Crystal record: Zr3TaAl2C2 (Cm)

Zr3TaAl2C2 was modelled from Ta2AlC (P63/mmc) by replacing 75% of the Ta by Zr in an ordered pattern.

The geometry is from r2SCAN (500 eV cutoff) under symmetry constraints. Single-point runs followed with the hybrid HSE06. Values from PBEsol follow a separate relaxation.

Computing times, on virtual CPUs of a shared AMD EPYC server
Method | k-points | One run
r2SCAN | 9×9×9 | 4.6 min on 6 CPUs
PBEsol | 9×9×9 | 4.5 min on 2 CPUs
HSE06 | 9×9×9 | 3.1 min on 16 CPUs
One run is the wall time to compute the 16-atom cell from scratch, at fixed geometry with those k-points, plus any analysis of its bands, orbitals and charges, which differs between methods.

The formation energy's elemental references include diamond-cubic C. HSE06 tends to make a metal's bands too wide and its moments too large, so a GGA is often nearer to measurement. The density of states is a broadened average over interpolated bands, and can be 20% or more from the value at the Fermi level itself.

The crystal is monoclinic (Cm). Its primitive cell in extended XYZ format, in Å:
16
Lattice="-3.2552 0 0 0 5.6651 0.0033 1.6276 -2.841 -14.2878" pbc="T T T"
C 0 0.061 -0.027
C -1.628 2.803 -0.065
C -1.628 2.777 -7.202
C 0 0.009 -7.192
Al -1.628 -0.788 -10.694
Al 0 1.709 -10.639
Al 0 3.635 -3.549
Al -1.628 1.1 -3.489
Zr -1.628 -0.973 -5.88
Zr 0 1.872 -5.888
Zr 0 3.758 -8.473
Zr 0 -1.879 -12.974
Zr -1.628 0.956 -13.074
Zr -1.628 4.746 -1.316
Ta -1.628 0.927 -8.334
Ta 0 1.888 -1.193

Formation energy (eV/atom): r2SCAN gives −0.752, PBEsol gives −0.697
Volume per atom (Å³): r2SCAN gives 16.47, PBEsol gives 16.14
Density of states within 0.4 eV of E_F (states/eV per atom): r2SCAN gives 0.33, HSE06 gives 0.28, PBEsol gives 0.36

It has no band gap in r2SCAN, and the states at the Fermi level are mainly Zr d. It has none in HSE06 either.

At 0 K, the machine-learned potential SevenNet-0 finds no imaginary vibration in a supercell of 32 atoms. Its r2SCAN energy of mixing from Ta2AlC and Zr2AlC in the P63/mmc structure is −13 meV/atom.